Relaxed structures: Co2Pd2Ni5

Films of Co2Pd2Ni5 with (100) faces were cut to different thicknesses. Each has the bulk's composition, and bare surfaces. Indices refer to the conventional cell of the ordered crystal (C2/m). The in-plane lattice was held at the bulk's, and all atoms relaxed.

Co2Pd2Ni5 (C2/m), spin-polarized, relaxed in PBEsol:
{"group": "C2/m", "cell": {"a": 10.785, "b": 3.55, "c": 5.658, "beta": 108.33}, "sites": [["Co", "4i", 0.2254, 0, 0.3325], ["Ni", "2a", 0, 0, 0], ["Ni", "4i", 0.1197, 0, 0.6744], ["Ni", "4i", 0.1717, 0.5, 0.9979], ["Pd", "4i", 0.0573, 0.5, 0.3275]]}

The (100) surface of Co2Pd2Ni5 (C2/m), 5.1 Å film, spin-polarized, relaxed in PBEsol:
9
Lattice="3.5505 0 0 0 5.658 0 0 0 17.6166" pbc="T T F"
Co 1.775 2.418 6.598
Ni 0 1.049 7.26
Ni 1.775 5.17 7.704
Pd 0 3.451 8.004
Ni 1.775 1.695 8.808
Pd 0 5.596 9.613
Ni 1.775 3.877 9.913
Ni 0 2.341 10.357
Co 1.775 0.972 11.019

The (100) surface of Co2Pd2Ni5 (C2/m), 5.1 Å film, spin-polarized, relaxed in r2SCAN:
9
Lattice="3.5787 0 0 0 5.6579 0 0 0 17.6166" pbc="T T F"
Co 1.789 2.27 6.519
Ni 0 0.966 7.311
Ni 1.789 5.191 7.775
Pd 0 3.466 7.896
Ni 1.789 1.695 8.808
Pd 0 5.582 9.721
Ni 1.789 3.857 9.842
Ni 0 2.424 10.306
Co 1.789 1.12 11.098

The (100) surface of Co2Pd2Ni5 (C2/m), 10.2 Å film, spin-polarized, relaxed in PBEsol:
18
Lattice="3.5505 0 0 0 5.658 0 0 0 22.7365" pbc="T T F"
Co 1.775 2.523 6.636
Ni 0 1.111 7.185
Ni 1.775 5.161 7.61
Pd 0 3.421 8.093
Ni 1.775 1.717 8.858
Pd 0 0.004 9.419
Ni 1.775 3.936 10.019
Ni 0 2.296 10.561
Co 1.775 0.594 11.107
Co 0 4.491 11.629
Ni 1.775 2.789 12.175
Ni 0 1.149 12.718
Pd 1.775 5.081 13.317
Ni 0 3.368 13.878
Pd 1.775 1.663 14.644
Ni 0 5.582 15.126
Ni 1.775 3.974 15.552
Co 0 2.562 16.101

The (100) surface of Co2Pd2Ni5 (C2/m), 10.2 Å film, spin-polarized, relaxed in r2SCAN:
18
Lattice="3.5787 0 0 0 5.6579 0 0 0 22.7365" pbc="T T F"
Co 1.789 2.435 6.536
Ni 0 1.043 7.154
Ni 1.789 5.175 7.594
Pd 0 3.406 8.012
Ni 1.789 1.703 8.828
Pd 0 5.64 9.417
Ni 1.789 3.919 9.984
Ni 0 2.293 10.548
Co 1.789 0.607 11.109
Co 0 4.478 11.627
Ni 1.789 2.792 12.188
Ni 0 1.166 12.752
Pd 1.789 5.103 13.32
Ni 0 3.382 13.908
Pd 1.789 1.679 14.725
Ni 0 5.568 15.143
Ni 1.789 4.042 15.582
Co 0 2.65 16.2

The (100) surface of Co2Pd2Ni5 (C2/m), 15.4 Å film, spin-polarized, relaxed in PBEsol:
27
Lattice="3.5505 0 0 0 5.658 0 0 0 27.8563" pbc="T T F"
Co 1.775 2.521 6.637
Ni 0 1.106 7.188
Ni 1.775 5.163 7.608
Pd 0 3.42 8.088
Ni 1.775 1.71 8.858
Pd 0 0 9.426
Ni 1.775 3.94 10.01
Ni 0 2.3 10.548
Co 1.775 0.577 11.127
Co 0 4.493 11.638
Ni 1.775 2.8 12.154
Ni 0 1.147 12.692
Pd 1.775 5.047 13.351
Ni 0 3.39 13.928
Pd 1.775 1.733 14.505
Ni 0 5.633 15.164
Ni 1.775 3.98 15.702
Co 0 2.286 16.218
Co 1.775 0.545 16.729
Ni 0 4.48 17.308
Ni 1.775 2.84 17.847
Pd 0 1.122 18.431
Ni 1.775 5.069 18.998
Pd 0 3.36 19.768
Ni 1.775 1.617 20.248
Ni 0 0.015 20.668
Co 1.775 4.259 21.219

The (100) surface of Co2Pd2Ni5 (C2/m), 15.4 Å film, spin-polarized, relaxed in r2SCAN:
27
Lattice="3.5787 0 0 0 5.6579 0 0 0 27.8563" pbc="T T F"
Co 1.789 2.409 6.519
Ni 0 1.018 7.131
Ni 1.789 5.159 7.564
Pd 0 3.387 7.987
Ni 1.789 1.683 8.812
Pd 0 5.622 9.394
Ni 1.789 3.91 9.942
Ni 0 2.279 10.506
Co 1.789 0.566 11.099
Co 0 4.479 11.614
Ni 1.789 2.791 12.134
Ni 0 1.149 12.671
Pd 1.789 5.043 13.347
Ni 0 3.39 13.928
Pd 1.789 1.737 14.509
Ni 0 5.631 15.186
Ni 1.789 3.989 15.722
Co 0 2.301 16.242
Co 1.789 0.555 16.757
Ni 0 4.5 17.351
Ni 1.789 2.87 17.914
Pd 0 1.157 18.462
Ni 1.789 5.096 19.044
Pd 0 3.393 19.869
Ni 1.789 1.621 20.292
Ni 0 0.103 20.726
Co 1.789 4.37 21.338

The (100) surface of Co2Pd2Ni5 (C2/m), 20.5 Å film, spin-polarized, relaxed in PBEsol:
36
Lattice="3.5505 0 0 0 5.658 0 0 0 32.9761" pbc="T T F"
Co 1.775 2.52 6.642
Ni 0 1.107 7.192
Ni 1.775 5.163 7.612
Pd 0 3.422 8.092
Ni 1.775 1.713 8.863
Pd 0 0.001 9.429
Ni 1.775 3.941 10.013
Ni 0 2.301 10.551
Co 1.775 0.578 11.128
Co 0 4.493 11.641
Ni 1.775 2.798 12.16
Ni 0 1.148 12.695
Pd 1.775 5.047 13.349
Ni 0 3.389 13.931
Pd 1.775 1.732 14.511
Ni 0 5.639 15.155
Ni 1.775 3.982 15.69
Co 0 2.27 16.238
Co 1.775 0.547 16.738
Ni 0 4.492 17.286
Ni 1.775 2.836 17.822
Pd 0 1.085 18.465
Ni 1.775 5.086 19.045
Pd 0 3.428 19.627
Ni 1.775 1.669 20.281
Ni 0 0.018 20.816
Co 1.775 3.982 21.335
Co 0 2.239 21.848
Ni 1.775 0.516 22.425
Ni 0 4.534 22.963
Pd 1.775 2.815 23.548
Ni 0 1.104 24.113
Pd 1.775 5.053 24.884
Ni 0 3.311 25.364
Ni 1.775 1.71 25.784
Co 0 0.296 26.334

The (100) surface of Co2Pd2Ni5 (C2/m), 20.5 Å film, spin-polarized, relaxed in r2SCAN:
36
Lattice="3.5787 0 0 0 5.6579 0 0 0 32.9761" pbc="T T F"
Co 1.789 2.397 6.489
Ni 0 1.007 7.102
Ni 1.789 5.145 7.539
Pd 0 3.375 7.956
Ni 1.789 1.672 8.782
Pd 0 5.61 9.367
Ni 1.789 3.897 9.914
Ni 0 2.268 10.477
Co 1.789 0.559 11.067
Co 0 4.465 11.589
Ni 1.789 2.777 12.108
Ni 0 1.137 12.646
Pd 1.789 5.031 13.315
Ni 0 3.376 13.909
Pd 1.789 1.72 14.487
Ni 0 5.627 15.143
Ni 1.789 3.976 15.678
Co 0 2.263 16.234
Co 1.789 0.553 16.742
Ni 0 4.499 17.298
Ni 1.789 2.848 17.833
Pd 0 1.096 18.489
Ni 1.789 5.098 19.067
Pd 0 3.444 19.661
Ni 1.789 1.679 20.33
Ni 0 0.04 20.868
Co 1.789 4.01 21.387
Co 0 2.258 21.909
Ni 1.789 0.549 22.499
Ni 0 4.577 23.062
Pd 1.789 2.865 23.61
Ni 0 1.145 24.194
Pd 1.789 5.1 25.02
Ni 0 3.329 25.437
Ni 1.789 1.81 25.874
Co 0 0.42 26.488
